Relaxed structures: Ge3SSeTe

Films of Ge3SSeTe with (010) faces were cut to different thicknesses. Each has the bulk's composition, and bare surfaces. Indices refer to the conventional cell of the ordered crystal (Cm). On the hexagonal axes of the simpler crystal in which S and Se aren't told apart, (010) is of the type {11-20}. The in-plane lattice was held at the bulk's, and all atoms relaxed.

Ge3SSeTe (Cm), relaxed in PBEsol (GPAW):
{"group": "Cm", "cell": {"a": 7.042, "b": 3.959, "c": 9.614, "beta": 90.94}, "sites": [["Ge", "2a", 0.1611, 0.5, 0.3087], ["Ge", "2a", 0.3327, 0, 0.6805], ["Ge", "2a", 0.4956, 0.5, 0.0088], ["S", "2a", 0.3707, 0, 0.1527], ["Se", "2a", 0.1985, 0.5, 0.8385], ["Te", "2a", 0.0254, 0, 0.4898]]}

The (010) surface of Ge3SSeTe (Cm), 4.0 Å film, relaxed in PBEsol (GPAW):
12
Lattice="9.622 -0.0007 0 -0.1205 7.0402 0 0 0 14.9802" pbc="T T F"
Te 4.766 3.383 6.338
Ge -0.009 3.481 6.639
Se 1.41 5.69 6.621
Ge 3.172 1.088 6.79
Ge 6.518 5.916 6.772
S 8.048 0.97 6.851
S 7.988 4.49 8.129
Ge 6.578 2.396 8.208
Ge 3.112 4.608 8.19
Ge -0.069 7.001 8.341
Se 1.47 2.17 8.36
Te 4.706 6.903 8.642
